Relaxed structures: SrLaRh2N2

One point defect at a time was put into SrLaRh2N2: N vacancy; Sr vacancy; N interstitial. The perfect cell has 24 atoms. Its lattice was held, and the atoms relaxed.

SrLaRh2N2 (P-4m2), relaxed in r2SCAN+D3(BJ)-ATM+SOC:
{"group": "P-4m2", "cell": {"a": 3.79, "c": 7.564}, "sites": [["La", "1d", 0, 0, 0.5], ["N", "2g", 0, 0.5, 0.2583], ["Rh", "2f", 0.5, 0.5, 0.2603], ["Sr", "1a", 0, 0, 0]]}

A neutral N vacancy in SrLaRh2N2 (P-4m2), 24-atom cell, relaxed in r2SCAN:
{"group": "Imm2", "cell": {"a": 7.592, "b": 7.592, "c": 15.223}, "sites": [["La", "4c", 0.2413, 0.5, 0.4948], ["La", "4c", 0.2445, 0, 0.4938], ["N", "2a", 0, 0, 0.876], ["N", "2b", 0, 0.5, 0.3918], ["N", "2b", 0, 0.5, 0.8746], ["N", "8e", 0.2497, 0.2526, 0.1207], ["Rh", "4d", 0, 0.2122, 0.3911], ["Rh", "4d", 0, 0.2478, 0.6201], ["Rh", "4d", 0, 0.25, 0.8754], ["Rh", "4d", 0, 0.2537, 0.1196], ["Sr", "4c", 0.2377, 0.5, 0.2545], ["Sr", "4c", 0.2467, 0, 0.2481]]}

A neutral N vacancy in SrLaRh2N2 (P-4m2), 24-atom cell, relaxed in PBEsol:
{"group": "Imm2", "cell": {"a": 7.537, "b": 7.537, "c": 15.036}, "sites": [["La", "4c", 0.2447, 0.5, 0.9965], ["La", "4c", 0.2471, 0, 0.995], ["N", "2a", 0, 0, 0.3768], ["N", "2b", 0, 0.5, 0.3753], ["N", "2b", 0, 0.5, 0.8889], ["N", "8e", 0.2499, 0.2526, 0.62], ["Rh", "4d", 0, 0.2219, 0.8919], ["Rh", "4d", 0, 0.248, 0.1188], ["Rh", "4d", 0, 0.25, 0.3763], ["Rh", "4d", 0, 0.2543, 0.6188], ["Sr", "4c", 0.2399, 0.5, 0.7537], ["Sr", "4c", 0.2469, 0, 0.7487]]}

A neutral N vacancy in SrLaRh2N2 (P-4m2), 24-atom cell, relaxed in r2SCAN+D3(BJ)-ATM+SOC:
{"group": "Imm2", "cell": {"a": 7.581, "b": 7.581, "c": 15.129}, "sites": [["La", "4c", 0.2415, 0.5, 0.4951], ["La", "4c", 0.245, 0, 0.4941], ["N", "2a", 0, 0, 0.8759], ["N", "2b", 0, 0.5, 0.3913], ["N", "2b", 0, 0.5, 0.8746], ["N", "8e", 0.2497, 0.2526, 0.1209], ["Rh", "4d", 0, 0.2124, 0.3903], ["Rh", "4d", 0, 0.2478, 0.6204], ["Rh", "4d", 0, 0.2498, 0.8754], ["Rh", "4d", 0, 0.2536, 0.1196], ["Sr", "4c", 0.2375, 0.5, 0.2544], ["Sr", "4c", 0.2467, 0, 0.2483]]}

A neutral Sr vacancy in SrLaRh2N2 (P-4m2), 24-atom cell, relaxed in r2SCAN:
{"group": "I-4m2", "cell": {"a": 7.592, "c": 15.223}, "sites": [["La", "2c", 0, 0.5, 0.25], ["La", "2d", 0, 0.5, 0.75], ["La", "4e", 0, 0, 0.2593], ["N", "8i", 0, 0.2449, 0.1325], ["N", "8i", 0, 0.2592, 0.6282], ["Rh", "16j", 0.2413, 0.2518, 0.8688], ["Sr", "2a", 0, 0, 0], ["Sr", "4f", 0, 0.5, 0.0038]]}

A neutral Sr vacancy in SrLaRh2N2 (P-4m2), 24-atom cell, relaxed in PBEsol:
{"group": "I-4m2", "cell": {"a": 7.537, "c": 15.036}, "sites": [["La", "2c", 0, 0.5, 0.25], ["La", "2d", 0, 0.5, 0.75], ["La", "4e", 0, 0, 0.2403], ["N", "8i", 0, 0.2439, 0.6332], ["N", "8i", 0, 0.2594, 0.1279], ["Rh", "16j", 0.2403, 0.2516, 0.3684], ["Sr", "2b", 0, 0, 0.5], ["Sr", "4f", 0, 0.5, 0.5042]]}

A neutral Sr vacancy in SrLaRh2N2 (P-4m2), 24-atom cell, relaxed in r2SCAN+D3(BJ)-ATM+SOC:
{"group": "I-4m2", "cell": {"a": 7.581, "c": 15.129}, "sites": [["La", "2c", 0, 0.5, 0.25], ["La", "2d", 0, 0.5, 0.75], ["La", "4e", 0, 0, 0.2406], ["N", "8i", 0, 0.245, 0.6323], ["N", "8i", 0, 0.2587, 0.1276], ["Rh", "16j", 0.2416, 0.2518, 0.3691], ["Sr", "2b", 0, 0, 0.5], ["Sr", "4f", 0, 0.5, 0.5039]]}

A neutral N interstitial in SrLaRh2N2 (P-4m2), 24-atom cell, relaxed in r2SCAN:
{"group": "I-4m2", "cell": {"a": 7.592, "c": 15.223}, "sites": [["La", "8g", 0.2467, 0.2467, 0.5], ["N", "2c", 0, 0.5, 0.25], ["N", "8i", 0, 0.2464, 0.1112], ["N", "8i", 0, 0.2496, 0.622], ["Rh", "4e", 0, 0, 0.1146], ["Rh", "4e", 0, 0, 0.3782], ["Rh", "4f", 0, 0.5, 0.1189], ["Rh", "4f", 0, 0.5, 0.617], ["Sr", "8h", 0.2443, 0.2557, 0.25]]}

A neutral N interstitial in SrLaRh2N2 (P-4m2), 24-atom cell, relaxed in PBEsol:
{"group": "I-4m2", "cell": {"a": 7.537, "c": 15.036}, "sites": [["La", "8h", 0.2465, 0.2535, 0.25], ["N", "2a", 0, 0, 0], ["N", "8i", 0, 0.2503, 0.3719], ["N", "8i", 0, 0.2531, 0.8609], ["Rh", "4e", 0, 0, 0.1302], ["Rh", "4e", 0, 0, 0.3664], ["Rh", "4f", 0, 0.5, 0.1282], ["Rh", "4f", 0, 0.5, 0.6359], ["Sr", "8g", 0.2456, 0.2456, 0]]}

A neutral N interstitial in SrLaRh2N2 (P-4m2), 24-atom cell, relaxed in r2SCAN+D3(BJ)-ATM+SOC:
{"group": "I-4m2", "cell": {"a": 7.581, "c": 15.129}, "sites": [["La", "8g", 0.2466, 0.2466, 0.5], ["N", "2c", 0, 0.5, 0.25], ["N", "8i", 0, 0.2464, 0.1112], ["N", "8i", 0, 0.2496, 0.6224], ["Rh", "4e", 0, 0, 0.1149], ["Rh", "4e", 0, 0, 0.3778], ["Rh", "4f", 0, 0.5, 0.1184], ["Rh", "4f", 0, 0.5, 0.6172], ["Sr", "8h", 0.2442, 0.2558, 0.25]]}
